Crystal record: In8Te4Se3S (P3m1)

In8Te4Se3S was built from Ga8Te4Se3S (P3m1; itself made from GaSe by substitution) by replacing Ga by In.

Method
Structure relaxed by r2SCAN+D3(BJ) in the program VASP. Relaxed separately: PBE+D3(BJ) (VASP) and the machine-learned potential PET-OMat-S+D3(BJ).

Computing times, on virtual CPUs of a shared server
Method | k-points | One run
r2SCAN+D3(BJ) (VASP) | 6×6×1 | not given
r2SCAN+D3(BJ) (GPAW) | 6×6×1 | 21 min on 8 CPUs
PBE+D3(BJ) (VASP) | 6×6×1 | not given
r2SCAN+rVV10 (VASP) | 6×6×1 | not given
PET-OMat-S+D3(BJ) | n/a | under 1 s on 1 CPU
One run is the wall time to compute the 16-atom cell from scratch, at fixed geometry with those k-points, plus any analysis of its bands, orbitals and charges, which differs between methods.

Spin-orbit coupling is left out of the properties listed below, though the crystal holds Te. The formation energy's elemental references include the S8 molecule.

Structure
Trigonal, P3m1 (No. 156), with a = 4.158 Å, c = 34.468 Å
S 1a (0, 0, 0.1801)
In 1c (2/3, 1/3, 0.7934), 1a (0, 0, 0.4473), 1b (1/3, 2/3, 0.2901), 1a (0, 0, 0.9644), 1c (2/3, 1/3, 0.7127), 1b (1/3, 2/3, 0.2089), 1a (0, 0, 0.0448), 1a (0, 0, 0.5281)
Se 1a (0, 0, 0.3245), 1a (0, 0, 0.8279), 1c (2/3, 1/3, 0.4129)
Te 1b (1/3, 2/3, 0.0871), 1b (1/3, 2/3, 0.9220), 1a (0, 0, 0.6702), 1c (2/3, 1/3, 0.5705)

Properties
Property | Method and value
Band gap (eV) | r2SCAN+D3(BJ) gives 0.41, PBE+D3(BJ) gives 0.00
Formation energy (eV/atom) | r2SCAN+D3(BJ) gives −0.539, PBE+D3(BJ) gives −0.361, PET-OMat-S+D3(BJ) gives −0.378
Volume per atom (Å³) | r2SCAN+D3(BJ) gives 32.26, PBE+D3(BJ) gives 31.84, PET-OMat-S+D3(BJ) gives 31.78
Bulk modulus (GPa) | PET-OMat-S+D3(BJ) gives 27

In r2SCAN+D3(BJ) the gap is direct; the valence edge is mainly Te p and Se p.

Stability
At 0 K, PET-OMat-S+D3(BJ) finds no imaginary vibration in a supercell of 64 atoms.